Relaxed structures from a DFT study of Li on Zr's site in ZrO2 (P42/nmc)

They can include metastable forms and reference structures, such as a clean host or a free molecule. Learned potentials proposed many of the starting structures, and made any amorphous part.

A periodic cell (LiO96Zr47, charge -1), relaxed in r2SCAN:
144
Lattice="0 -7.2017 10.4544 7.2017 -10.8025 0 7.2017 10.8025 0" pbc="T T T"
O 8.105 -6.219 0.235
O 8.131 -2.68 0.235
O 4.454 0.892 0.23
O 8.103 8.005 0.238
O 4.57 -6.305 0.281
O 4.483 -2.667 0.269
O 11.748 -2.696 0.292
O 8.145 0.904 0.263
O 11.772 0.898 0.279
O 4.477 4.463 0.285
O 8.119 4.479 0.269
O 0.941 0.894 0.573
Zr 8.115 -7.98 1.27
Zr 4.507 -4.469 1.275
Zr 11.705 -4.53 1.298
Zr 8.117 -4.439 1.338
Zr 0.912 -1.035 1.269
Zr 8.099 -0.891 1.317
Zr 11.728 -0.898 1.35
Zr 8.092 2.69 1.321
Zr 11.733 2.702 1.339
Zr 8.11 6.241 1.343
Zr 4.434 -0.862 1.364
Zr 4.434 2.641 1.374
O 2.725 -4.588 2.316
O 6.289 -4.471 2.327
O 9.926 -4.417 2.337
O 2.643 -0.998 2.347
O 6.286 -0.962 2.323
O 9.891 -0.923 2.34
O 9.892 2.718 2.321
O 6.288 2.754 2.334
O 6.292 6.264 2.341
O 6.386 -8.291 2.376
O 9.844 -8.013 2.351
O 13.587 -0.717 2.378
O 4.526 0.897 2.803
O 4.553 -6.392 2.888
O 8.08 -6.263 2.867
O 0.874 -2.746 2.873
O 4.473 -2.706 2.901
O 8.109 -2.714 2.88
O 11.758 -2.624 2.893
O 8.062 0.895 2.864
O 11.608 0.899 2.862
O 4.476 4.497 2.914
O 8.107 4.51 2.918
Zr 2.732 -6.266 3.929
Zr 6.317 -6.29 3.946
Zr 6.288 -2.689 3.901
Zr 9.925 -2.743 3.927
Zr 6.203 0.899 3.892
Zr 9.824 0.897 3.933
Zr 6.284 4.483 3.92
Zr 6.106 -9.907 4.001
Zr 9.887 -6.443 3.965
Zr 13.515 -2.727 3.96
Zr 2.684 -2.575 3.955
O 8.199 -9.913 4.06
Li 2.985 0.889 4.1
O 6.326 -4.495 4.947
O 2.722 -4.441 4.946
O 6.403 -0.9 4.926
O 9.943 -0.912 4.938
O 6.384 2.693 4.942
O 9.944 2.71 4.934
O 6.217 -11.753 4.986
O 6.22 -8.061 4.983
O 9.916 -4.566 4.95
O 13.51 -4.517 4.966
O 9.915 -8.071 5.144
O 2.713 -0.954 5.143
O 4.519 -9.906 5.51
O 7.993 -9.909 5.518
O 4.472 -6.256 5.501
O 8.063 -6.295 5.493
O 11.788 -6.33 5.514
O 11.669 -2.75 5.512
O 0.854 -2.725 5.496
O 4.603 -2.679 5.501
O 8.165 -2.711 5.492
O 4.672 0.892 5.532
O 8.199 0.903 5.516
O 8.161 4.507 5.554
Zr 4.528 -8.066 6.526
Zr 11.7 -8.136 6.53
Zr 4.511 -4.467 6.524
Zr 8.131 -4.478 6.524
Zr 11.723 -4.541 6.537
Zr 4.486 -0.88 6.53
Zr 8.112 -0.897 6.519
Zr 11.733 -0.938 6.533
Zr 8.109 2.683 6.547
Zr 8.197 -11.799 6.579
Zr 8.206 -8.023 6.578
Zr 0.921 -4.519 6.561
O 6.335 -11.723 7.57
O 2.716 -8.094 7.568
O 6.332 -8.094 7.566
O 2.724 -4.513 7.574
O 6.325 -4.524 7.556
O 9.92 -4.507 7.573
O 13.523 -4.483 7.576
O 6.324 -0.907 7.562
O 9.913 -0.902 7.562
O 6.318 2.71 7.579
O 9.939 -11.711 7.675
O 9.948 -8.093 7.677
O 8.141 -9.896 8.047
O 8.144 -13.489 8.099
O 4.526 -9.906 8.103
O 4.52 -6.32 8.101
O 8.143 -6.327 8.105
O 11.727 -6.273 8.132
O 4.52 -2.729 8.116
O 8.117 -2.726 8.112
O 11.718 -2.685 8.117
O 4.508 0.893 8.124
O 8.114 0.9 8.105
O 0.908 -6.285 8.228
Zr 6.316 -13.466 9.145
Zr 2.727 -9.927 9.127
Zr 6.326 -9.871 9.116
Zr 6.322 -6.313 9.129
Zr 6.315 -2.735 9.149
Zr 9.923 -2.713 9.142
Zr 6.316 0.865 9.14
Zr 9.921 -9.888 9.181
Zr 2.744 -6.314 9.165
Zr 9.937 -6.304 9.184
Zr 13.49 -6.306 9.193
Zr 2.742 -2.684 9.179
O 6.366 -15.282 10.186
O 6.293 -11.656 10.165
O 9.944 -11.689 10.22
O 2.641 -8.123 10.173
O 6.332 -8.087 10.172
O 9.957 -8.091 10.231
O 13.562 -8.131 10.19
O 2.647 -4.5 10.184
O 6.321 -4.53 10.175
O 9.968 -4.499 10.189
O 6.276 -0.943 10.173
O 9.953 -0.922 10.166

A periodic cell (LiO96Zr47, charge +1, atomic moments summing to 1.8 μB), relaxed in r2SCAN:
144
Lattice="0 -7.2017 10.4544 7.2017 -10.8025 0 7.2017 10.8025 0" pbc="T T T"
O 4.508 -2.702 0.245
O 8.077 -2.707 0.15
O 0.873 0.899 0.25
O 4.5 0.889 0.215
O 11.653 0.895 0.234
O 4.489 -6.279 0.257
O 8.078 -6.328 0.258
O 11.67 -2.709 0.264
O 8.09 0.913 0.257
O 4.46 4.497 0.259
O 8.088 4.506 0.255
O 8.069 8.108 0.273
Zr 8.036 -0.901 1.246
Zr 4.475 -4.474 1.308
Zr 8.044 -4.523 1.255
Zr 11.722 -4.513 1.299
Zr 0.887 -0.883 1.348
Zr 4.473 -0.889 1.316
Zr 11.666 -0.914 1.273
Zr 4.451 2.657 1.334
Zr 8.054 2.696 1.294
Zr 11.662 2.714 1.276
Zr 8.094 6.316 1.315
Zr 8.114 -8.132 1.362
O 9.891 -7.85 2.335
O 2.685 -4.543 2.341
O 6.267 -4.503 2.325
O 9.873 -4.535 2.336
O 2.693 -1.082 2.302
O 6.277 -0.929 2.331
O 9.849 -0.886 2.288
O 9.859 2.703 2.322
O 6.264 -8.089 2.37
O 13.452 -0.925 2.382
O 6.261 2.729 2.357
O 6.308 6.392 2.358
O 8.079 -9.905 2.798
O 8.083 -2.713 2.801
O 4.462 0.891 2.775
O 11.653 0.899 2.824
O 4.491 -6.329 2.882
O 8.046 -6.243 2.886
O 0.897 -2.711 2.913
O 4.496 -2.743 2.9
O 11.674 -2.685 2.892
O 8.035 0.913 2.88
O 8.076 4.512 2.868
O 4.544 4.604 2.854
Li 2.712 0.386 3.537
Zr 6.263 -9.903 3.776
Zr 9.906 -6.098 3.805
Zr 9.856 -2.608 3.84
Zr 2.679 -6.282 3.892
Zr 6.275 -6.349 3.909
Zr 6.295 -2.722 3.907
Zr 13.505 -2.693 3.942
Zr 2.693 -2.65 3.945
Zr 6.145 0.896 3.873
Zr 9.825 0.915 3.878
Zr 6.299 4.474 3.9
O 9.981 -8.45 4.742
O 6.384 -4.549 4.935
O 10.034 -4.344 4.931
O 6.337 -0.899 4.925
O 9.945 -0.888 4.932
O 9.935 2.703 4.945
O 6.729 -11.502 4.975
O 9.017 -9.224 5.028
O 6.578 -8.205 5.021
O 13.387 -4.584 4.966
O 2.796 -4.525 4.966
O 6.317 2.722 4.991
O 2.605 -0.947 5.09
O 4.57 -9.912 5.455
O 4.625 -6.373 5.493
O 11.482 -6.409 5.451
O 8.368 -6.311 5.483
O 0.833 -2.842 5.493
O 4.566 -2.7 5.499
O 8.097 -2.685 5.457
O 11.947 -2.588 5.524
O 8.169 0.901 5.505
O 8.138 4.485 5.472
O 4.663 0.908 5.553
Zr 4.425 -8.151 6.516
Zr 4.478 -4.518 6.535
Zr 8.098 -4.46 6.503
Zr 11.694 -4.498 6.485
Zr 4.458 -0.886 6.491
Zr 8.035 -0.889 6.524
Zr 8.1 2.674 6.511
Zr 8.12 -11.921 6.603
Zr 11.813 -8.12 6.598
Zr 0.883 -4.589 6.566
Zr 11.653 -0.862 6.571
Zr 7.974 -7.918 6.734
O 9.905 -8.082 7.439
O 6.314 -4.559 7.546
O 9.877 -4.579 7.539
O 6.263 -11.744 7.594
O 2.679 -8.123 7.574
O 6.177 -8.056 7.644
O 2.666 -4.485 7.582
O 13.5 -4.479 7.586
O 6.261 -0.918 7.574
O 9.866 -0.93 7.561
O 6.353 2.695 7.629
O 9.926 -11.704 7.65
O 8.052 -9.879 7.862
O 8.098 -13.459 8.1
O 4.462 -9.931 8.096
O 8.054 -6.368 8.125
O 0.885 -6.295 8.101
O 11.739 -6.301 8.077
O 4.433 -6.246 8.09
O 4.492 -2.779 8.109
O 11.648 -2.763 8.101
O 8.076 -2.736 8.078
O 8.076 0.867 8.118
O 4.488 0.954 8.136
Zr 6.246 -13.518 9.143
Zr 6.275 -9.92 9.128
Zr 9.861 -9.929 9.099
Zr 9.935 -6.286 9.12
Zr 6.276 -2.7 9.142
Zr 9.863 -2.69 9.145
Zr 2.657 -9.896 9.167
Zr 2.666 -6.294 9.153
Zr 6.204 -6.281 9.165
Zr 13.505 -6.293 9.179
Zr 2.724 -2.709 9.194
Zr 6.285 0.902 9.183
O 9.882 -8.114 10.096
O 6.244 -15.306 10.202
O 6.308 -11.704 10.174
O 9.87 -11.695 10.199
O 2.678 -8.094 10.18
O 6.306 -8.104 10.178
O 13.464 -8.097 10.221
O 2.686 -4.527 10.218
O 6.281 -4.49 10.189
O 9.903 -4.494 10.161
O 6.266 -0.913 10.199
O 9.876 -0.892 10.18

A periodic cell (LiO96Zr47, charge -2, atomic moments summing to 0.9 μB), relaxed in r2SCAN:
144
Lattice="0 -7.2017 10.4544 7.2017 -10.8025 0 7.2017 10.8025 0" pbc="T T T"
O 4.471 0.894 0.204
O 4.518 -6.295 0.278
O 8.089 -6.259 0.265
O 4.491 -2.673 0.264
O 8.119 -2.692 0.261
O 11.704 -2.705 0.289
O 8.127 0.902 0.268
O 11.726 0.9 0.281
O 4.49 4.469 0.278
O 8.108 4.495 0.279
O 8.09 8.056 0.266
O 0.852 0.896 0.533
Zr 8.128 -8.016 1.343
Zr 4.498 -4.469 1.297
Zr 8.116 -4.471 1.325
Zr 11.697 -4.533 1.315
Zr 0.925 -0.991 1.344
Zr 4.478 -0.858 1.333
Zr 8.105 -0.891 1.315
Zr 11.702 -0.902 1.329
Zr 4.48 2.646 1.34
Zr 8.1 2.695 1.314
Zr 11.706 2.712 1.319
Zr 8.111 6.274 1.326
O 6.308 -8.134 2.348
O 9.916 -7.907 2.304
O 2.705 -4.557 2.313
O 6.304 -4.513 2.32
O 9.904 -4.456 2.332
O 2.715 -1.101 2.301
O 6.295 -0.959 2.321
O 9.891 -0.905 2.336
O 6.298 2.749 2.328
O 9.892 2.696 2.321
O 6.307 6.306 2.33
O 13.509 -0.877 2.352
O 4.52 0.897 2.786
O 4.503 -6.325 2.883
O 8.086 -6.29 2.898
O 4.515 -2.766 2.91
O 0.886 -2.722 2.903
O 8.109 -2.719 2.884
O 11.707 -2.691 2.893
O 8.072 0.894 2.878
O 11.668 0.893 2.887
O 8.108 4.511 2.913
O 4.517 4.555 2.92
O 8.133 -9.908 2.993
Zr 6.257 -9.909 3.942
Zr 2.715 -6.251 3.939
Zr 6.293 -6.297 3.917
Zr 9.908 -2.759 3.94
Zr 6.307 -2.703 3.912
Zr 13.496 -2.716 3.928
Zr 6.205 0.899 3.887
Zr 9.864 0.897 3.93
Zr 6.304 4.499 3.928
Zr 9.91 -6.443 3.96
Zr 2.712 -2.566 3.957
Li 2.849 0.899 3.976
O 6.194 -11.738 4.94
O 6.188 -8.077 4.934
O 6.313 -4.505 4.949
O 6.403 -0.912 4.916
O 9.914 -0.925 4.931
O 6.394 2.706 4.928
O 9.918 2.72 4.927
O 9.898 -4.569 4.957
O 13.508 -4.504 4.963
O 2.699 -4.439 4.95
O 9.914 -8.125 5.065
O 2.709 -0.889 5.067
O 4.477 -9.909 5.511
O 7.886 -9.906 5.499
O 4.461 -6.261 5.494
O 8.056 -6.335 5.497
O 11.757 -6.33 5.511
O 0.85 -2.678 5.506
O 4.563 -2.674 5.5
O 8.147 -2.731 5.508
O 11.658 -2.743 5.512
O 4.72 0.894 5.544
O 8.194 0.901 5.527
O 8.142 4.525 5.566
Zr 8.152 -11.674 6.508
Zr 4.515 -8.09 6.502
Zr 8.163 -8.139 6.503
Zr 11.672 -8.14 6.517
Zr 0.901 -4.466 6.549
Zr 4.5 -4.473 6.516
Zr 8.114 -4.527 6.521
Zr 11.703 -4.532 6.533
Zr 4.461 -0.871 6.521
Zr 8.095 -0.909 6.515
Zr 11.712 -0.92 6.519
Zr 8.093 2.69 6.536
O 6.312 -11.707 7.55
O 6.315 -8.101 7.543
O 6.304 -4.507 7.55
O 9.902 -11.701 7.629
O 2.706 -8.087 7.558
O 9.91 -8.108 7.628
O 2.711 -4.52 7.565
O 9.907 -4.499 7.567
O 13.5 -4.5 7.566
O 6.301 -0.914 7.552
O 9.9 -0.903 7.559
O 6.296 2.713 7.565
O 8.115 -13.524 8.118
O 4.501 -9.896 8.108
O 8.122 -9.901 8.099
O 4.519 -6.31 8.079
O 8.121 -6.291 8.106
O 11.695 -6.282 8.127
O 4.491 -2.725 8.118
O 8.101 -2.714 8.123
O 11.707 -2.695 8.118
O 4.49 0.894 8.126
O 8.096 0.905 8.118
O 0.892 -6.294 8.242
Zr 6.305 -13.487 9.143
Zr 2.702 -9.899 9.136
Zr 6.3 -9.887 9.122
Zr 2.748 -6.31 9.127
Zr 6.318 -6.308 9.117
Zr 6.294 -2.713 9.141
Zr 9.906 -2.695 9.137
Zr 6.298 0.887 9.144
Zr 9.905 -9.903 9.178
Zr 9.901 -6.301 9.162
Zr 13.467 -6.306 9.182
Zr 2.702 -2.707 9.167
O 6.316 -15.29 10.175
O 6.288 -11.676 10.158
O 9.918 -11.71 10.202
O 2.633 -8.092 10.169
O 6.326 -8.089 10.159
O 9.921 -8.095 10.203
O 13.511 -8.121 10.18
O 2.631 -4.524 10.176
O 6.32 -4.521 10.164
O 9.924 -4.495 10.174
O 6.276 -0.92 10.166
O 9.921 -0.897 10.164

A periodic cell (LiO96Zr47, atomic moments summing to 0.9 μB), relaxed in r2SCAN:
144
Lattice="0 -7.2017 10.4544 7.2017 -10.8025 0 7.2017 10.8025 0" pbc="T T T"
O 4.488 -6.296 0.249
O 0.883 0.889 0.235
O 4.504 0.886 0.217
O 11.665 0.882 0.227
O 8.094 -6.353 0.261
O 4.503 -2.712 0.254
O 8.094 -2.723 0.253
O 11.691 -2.73 0.265
O 8.107 0.889 0.261
O 4.47 4.466 0.266
O 8.104 4.494 0.258
O 8.068 8.098 0.27
Zr 8.051 -4.551 1.28
Zr 4.483 -4.491 1.3
Zr 11.725 -4.537 1.299
Zr 4.475 -0.889 1.323
Zr 8.052 -0.917 1.28
Zr 11.672 -0.929 1.265
Zr 8.071 2.682 1.285
Zr 11.672 2.694 1.266
Zr 8.101 6.306 1.295
Zr 8.131 -8.164 1.384
Zr 0.879 -0.881 1.353
Zr 4.432 2.641 1.365
O 6.27 -8.091 2.336
O 2.688 -4.551 2.335
O 9.882 -4.581 2.339
O 6.268 -4.496 2.324
O 2.688 -1.074 2.297
O 6.285 -0.974 2.342
O 9.868 -0.891 2.304
O 6.27 2.721 2.345
O 9.876 2.671 2.311
O 6.317 6.338 2.337
O 9.892 -7.92 2.436
O 13.443 -0.971 2.357
O 8.04 -9.945 2.789
O 4.493 0.864 2.763
O 11.676 0.891 2.829
O 4.543 4.571 2.85
O 4.484 -6.331 2.868
O 8.036 -6.258 2.87
O 4.497 -2.753 2.897
O 0.881 -2.732 2.913
O 8.108 -2.736 2.862
O 11.66 -2.737 2.873
O 8.036 0.899 2.883
O 8.099 4.487 2.864
Li 2.728 0.456 3.607
Zr 6.273 -9.919 3.789
Zr 9.898 -6.144 3.797
Zr 2.696 -6.276 3.905
Zr 6.264 -6.349 3.897
Zr 2.695 -2.68 3.904
Zr 6.3 -2.723 3.92
Zr 13.47 -2.731 3.933
Zr 9.881 -2.635 3.885
Zr 6.156 0.891 3.88
Zr 9.838 0.908 3.879
Zr 6.321 4.444 3.866
O 6.391 -4.568 4.942
O 13.293 -4.634 4.938
O 9.975 -4.394 4.944
O 6.322 -0.889 4.929
O 9.917 -0.892 4.933
O 9.915 2.705 4.929
O 6.493 -11.628 4.951
O 9.222 -9.093 5.004
O 6.412 -8.143 4.976
O 2.745 -4.505 4.984
O 6.303 2.712 4.989
O 2.638 -1.059 5.08
O 11.351 -6.513 5.44
O 4.517 -9.912 5.459
O 4.542 -6.33 5.479
O 8.328 -6.33 5.463
O 0.742 -2.857 5.497
O 4.623 -2.728 5.508
O 8.084 -2.689 5.481
O 11.821 -2.657 5.507
O 4.582 0.912 5.513
O 8.162 0.9 5.504
O 8.118 4.488 5.466
O 8.264 -9.831 5.597
Zr 8.141 -11.925 6.546
Zr 4.471 -8.134 6.495
Zr 11.679 -4.551 6.479
Zr 4.497 -4.516 6.541
Zr 8.101 -4.476 6.495
Zr 4.461 -0.894 6.481
Zr 8.069 -0.89 6.534
Zr 11.704 -0.883 6.536
Zr 8.128 2.673 6.506
Zr 11.812 -8.166 6.6
Zr 0.913 -4.597 6.577
Zr 8.02 -7.953 6.668
O 9.911 -8.106 7.453
O 9.879 -4.577 7.543
O 6.301 -11.748 7.567
O 9.916 -11.686 7.626
O 2.704 -8.126 7.559
O 6.214 -8.08 7.609
O 2.688 -4.503 7.606
O 6.317 -4.537 7.554
O 13.509 -4.51 7.554
O 6.274 -0.919 7.562
O 9.902 -0.946 7.55
O 6.368 2.677 7.615
O 8.126 -13.481 8.093
O 4.491 -9.943 8.094
O 8.07 -9.866 8.095
O 8.071 -6.363 8.114
O 0.906 -6.305 8.095
O 4.469 -6.267 8.093
O 11.743 -6.314 8.063
O 4.489 -2.756 8.114
O 11.68 -2.78 8.096
O 8.094 -2.735 8.087
O 8.103 0.849 8.114
O 4.504 0.931 8.126
Zr 6.279 -13.536 9.131
Zr 9.875 -9.943 9.128
Zr 9.932 -6.304 9.115
Zr 6.292 -2.726 9.132
Zr 9.89 -2.7 9.131
Zr 2.695 -9.907 9.151
Zr 6.291 -9.921 9.153
Zr 2.696 -6.311 9.157
Zr 6.242 -6.305 9.168
Zr 13.517 -6.309 9.165
Zr 2.725 -2.728 9.206
Zr 6.306 0.879 9.174
O 9.902 -8.121 10.114
O 6.253 -15.325 10.177
O 6.316 -11.728 10.172
O 9.885 -11.722 10.204
O 2.693 -8.107 10.17
O 6.31 -8.113 10.189
O 13.465 -8.109 10.201
O 6.313 -4.511 10.182
O 9.904 -4.512 10.151
O 6.273 -0.935 10.185
O 9.886 -0.901 10.171
O 2.694 -4.543 10.255

A periodic cell (LiO96Zr47, charge +2, atomic moments summing to 0.9 μB), relaxed in r2SCAN:
144
Lattice="0 -7.2017 10.4544 7.2017 -10.8025 0 7.2017 10.8025 0" pbc="T T T"
O 8.086 -2.686 0.148
O 8.087 -6.248 0.247
O 4.458 0.89 0.218
O 4.537 -6.299 0.283
O 4.48 -2.688 0.256
O 11.718 -2.696 0.284
O 8.103 0.908 0.267
O 11.712 0.895 0.264
O 4.457 4.495 0.268
O 8.095 4.483 0.269
O 8.089 8.033 0.258
O 0.925 0.904 0.595
Zr 8.141 -7.979 1.338
Zr 4.499 -4.468 1.299
Zr 8.058 -4.45 1.295
Zr 11.729 -4.519 1.313
Zr 0.923 -1.022 1.317
Zr 4.462 -0.883 1.347
Zr 8.053 -0.899 1.276
Zr 11.704 -0.914 1.319
Zr 4.472 2.659 1.35
Zr 8.081 2.685 1.31
Zr 11.697 2.712 1.323
Zr 8.114 6.254 1.343
O 9.935 -7.81 2.327
O 6.271 -4.455 2.343
O 6.283 -0.976 2.347
O 9.857 -0.908 2.315
O 6.313 -8.256 2.412
O 2.715 -4.561 2.357
O 9.887 -4.533 2.364
O 2.68 -0.966 2.389
O 13.54 -0.727 2.406
O 9.867 2.722 2.351
O 6.292 2.769 2.375
O 6.327 6.388 2.378
O 8.106 -2.724 2.825
O 4.549 0.908 2.758
O 4.547 -6.389 2.906
O 8.023 -6.27 2.874
O 0.893 -2.693 2.902
O 4.468 -2.708 2.901
O 11.724 -2.621 2.901
O 8.025 0.903 2.871
O 11.568 0.891 2.859
O 8.106 4.531 2.908
O 4.557 4.626 2.89
O 8.262 -9.629 3.35
Zr 9.908 -6.168 3.82
Zr 6.068 -9.915 3.916
Zr 2.731 -6.302 3.925
Zr 6.286 -2.703 3.91
Zr 9.886 -2.627 3.873
Li 3.172 0.3 3.86
Zr 6.183 0.914 3.91
Zr 9.774 0.904 3.92
Zr 6.325 4.458 3.902
Zr 6.306 -6.349 3.987
Zr 2.687 -2.686 3.957
Zr 13.512 -2.744 3.991
O 8.793 -9.533 4.617
O 9.399 -8.342 4.912
O 6.308 -0.874 4.949
O 6.669 -11.55 5.01
O 13.314 -4.616 4.98
O 2.784 -4.523 4.982
O 6.332 -4.533 4.954
O 10.004 -4.374 4.951
O 9.918 -0.888 4.967
O 6.271 2.715 5.02
O 9.936 2.687 4.976
O 6.504 -8.191 5.078
O 2.593 -1.04 5.159
O 4.565 -9.925 5.474
O 11.347 -6.48 5.485
O 4.574 -6.356 5.511
O 8.228 -6.241 5.503
O 0.775 -2.883 5.509
O 4.579 -2.7 5.505
O 8.075 -2.669 5.46
O 11.884 -2.62 5.531
O 4.506 0.899 5.497
O 8.128 0.913 5.509
O 8.118 4.476 5.537
Zr 4.473 -4.505 6.544
Zr 11.657 -4.543 6.505
Zr 8.075 -4.421 6.524
Zr 4.447 -0.897 6.525
Zr 8.036 -0.885 6.541
Zr 8.112 -11.946 6.63
Zr 11.772 -8.171 6.601
Zr 4.437 -8.122 6.561
Zr 0.877 -4.601 6.633
Zr 11.653 -0.905 6.608
Zr 8.091 2.668 6.567
Zr 8.012 -7.892 6.749
O 9.903 -8.071 7.546
O 6.261 -11.769 7.623
O 2.677 -8.118 7.605
O 9.855 -4.555 7.573
O 2.675 -4.506 7.603
O 6.297 -4.544 7.58
O 13.475 -4.483 7.605
O 6.261 -0.901 7.587
O 9.86 -0.909 7.585
O 6.317 2.691 7.635
O 9.909 -11.709 7.688
O 6.2 -8.061 7.67
O 8.057 -9.886 7.855
O 8.102 -13.48 8.109
O 4.474 -9.929 8.101
O 8.057 -6.361 8.145
O 4.437 -6.278 8.105
O 11.732 -6.283 8.102
O 4.487 -2.751 8.111
O 8.071 -2.714 8.095
O 11.637 -2.742 8.112
O 4.482 0.925 8.127
O 8.076 0.883 8.118
O 0.872 -6.294 8.238
Zr 6.281 -9.897 9.133
Zr 9.862 -9.909 9.116
Zr 6.238 -13.503 9.158
Zr 2.671 -9.924 9.168
Zr 2.697 -6.294 9.209
Zr 6.207 -6.293 9.185
Zr 9.928 -6.298 9.151
Zr 13.458 -6.292 9.231
Zr 2.729 -2.675 9.208
Zr 6.266 -2.717 9.157
Zr 9.858 -2.714 9.161
Zr 6.281 0.876 9.185
O 6.323 -15.295 10.234
O 6.288 -11.68 10.19
O 9.903 -11.665 10.231
O 2.632 -8.12 10.213
O 6.295 -8.098 10.207
O 9.915 -8.107 10.157
O 13.532 -8.119 10.234
O 2.639 -4.499 10.217
O 6.269 -4.503 10.214
O 9.932 -4.504 10.198
O 6.26 -0.933 10.212
O 9.91 -0.921 10.197

A periodic cell (LiO96Zr47, charge -3), relaxed in r2SCAN:
144
Lattice="0 -7.2017 10.4544 7.2017 -10.8025 0 7.2017 10.8025 0" pbc="T T T"
O 0.884 0.894 0.206
O 4.502 0.895 0.199
O 4.495 -6.283 0.279
O 8.079 -6.322 0.288
O 4.517 -2.677 0.276
O 8.118 -2.711 0.291
O 11.676 -2.712 0.294
O 8.13 0.904 0.288
O 11.669 0.903 0.288
O 4.514 4.48 0.286
O 8.099 4.517 0.278
O 8.077 8.122 0.278
Zr 8.124 -8.159 1.326
Zr 4.493 -4.47 1.31
Zr 8.109 -4.528 1.326
Zr 11.69 -4.532 1.326
Zr 0.922 -0.851 1.326
Zr 8.1 -0.897 1.323
Zr 11.695 -0.898 1.324
Zr 4.47 -0.848 1.326
Zr 4.469 2.639 1.328
Zr 8.094 2.712 1.312
Zr 11.7 2.713 1.311
Zr 8.103 6.33 1.312
O 6.312 -8.053 2.319
O 9.898 -7.899 2.281
O 2.697 -4.554 2.303
O 6.296 -4.499 2.323
O 9.9 -4.449 2.333
O 2.697 -1.096 2.279
O 6.282 -0.958 2.317
O 9.897 -0.871 2.339
O 13.514 -0.945 2.321
O 9.896 2.672 2.316
O 6.282 2.759 2.317
O 6.3 6.304 2.324
O 8.096 -9.901 2.781
O 4.507 0.903 2.769
O 4.492 -6.307 2.882
O 8.094 -6.243 2.925
O 0.894 -2.754 2.921
O 4.499 -2.755 2.919
O 8.105 -2.701 2.899
O 11.693 -2.695 2.902
O 8.06 0.896 2.898
O 11.731 0.897 2.899
O 8.105 4.499 2.884
O 4.501 4.565 2.926
Zr 6.397 -9.904 3.867
Zr 6.288 -6.302 3.912
Zr 2.698 -6.234 3.921
Zr 9.899 -2.768 3.939
Zr 6.302 -2.698 3.914
Zr 13.498 -2.699 3.916
Zr 6.19 0.9 3.871
Zr 9.895 0.896 3.929
Zr 6.306 4.502 3.91
Zr 9.898 -6.445 3.953
Zr 2.699 -2.549 3.953
Li 2.608 0.903 3.986
O 6.196 -11.702 4.913
O 6.188 -8.102 4.909
O 6.294 -4.501 4.947
O 13.505 -4.499 4.948
O 2.699 -4.423 4.942
O 6.411 -0.901 4.908
O 9.898 -0.943 4.923
O 6.417 2.702 4.904
O 9.898 2.743 4.908
O 9.899 -4.579 4.961
O 9.899 -8.123 5.061
O 2.701 -0.873 5.059
O 4.382 -9.904 5.533
O 7.894 -9.9 5.535
O 4.466 -6.262 5.49
O 8.035 -6.339 5.513
O 11.767 -6.34 5.514
O 0.837 -2.659 5.513
O 4.559 -2.658 5.511
O 8.13 -2.739 5.515
O 11.667 -2.737 5.516
O 8.22 0.898 5.536
O 8.135 4.542 5.492
O 4.733 0.903 5.553
Zr 8.139 -11.659 6.522
Zr 4.505 -8.093 6.49
Zr 8.147 -8.142 6.52
Zr 11.651 -8.14 6.523
Zr 0.895 -4.469 6.516
Zr 4.501 -4.47 6.513
Zr 8.106 -4.533 6.529
Zr 11.695 -4.533 6.53
Zr 4.453 -0.857 6.522
Zr 8.093 -0.907 6.506
Zr 11.702 -0.906 6.508
Zr 8.09 2.711 6.489
O 6.302 -11.71 7.547
O 2.696 -8.087 7.544
O 6.302 -8.093 7.541
O 2.698 -4.51 7.55
O 6.293 -0.913 7.547
O 6.293 2.712 7.541
O 9.899 -11.693 7.629
O 9.899 -8.115 7.63
O 6.298 -4.5 7.551
O 9.9 -4.491 7.564
O 13.5 -4.497 7.553
O 9.898 -0.909 7.557
O 8.11 -13.527 8.129
O 4.502 -9.896 8.122
O 8.11 -9.903 8.129
O 0.888 -6.293 8.081
O 4.507 -6.295 8.077
O 8.114 -6.284 8.122
O 11.684 -6.283 8.123
O 4.486 -2.724 8.127
O 8.095 -2.707 8.124
O 11.702 -2.704 8.124
O 4.483 0.897 8.135
O 8.091 0.904 8.123
Zr 2.696 -9.883 9.132
Zr 6.296 -9.896 9.145
Zr 2.699 -6.309 9.088
Zr 6.299 -6.305 9.118
Zr 13.5 -6.308 9.122
Zr 6.294 -2.701 9.148
Zr 9.898 -2.681 9.14
Zr 6.298 0.905 9.145
Zr 6.301 -13.503 9.151
Zr 9.897 -9.915 9.197
Zr 9.898 -6.299 9.18
Zr 2.698 -2.72 9.168
O 6.261 -15.315 10.16
O 6.305 -11.696 10.164
O 9.897 -11.736 10.207
O 2.693 -8.084 10.156
O 6.344 -8.091 10.16
O 9.899 -8.105 10.205
O 13.452 -8.095 10.161
O 2.695 -4.531 10.165
O 6.332 -4.514 10.159
O 9.9 -4.48 10.171
O 6.29 -0.896 10.163
O 9.897 -0.871 10.162
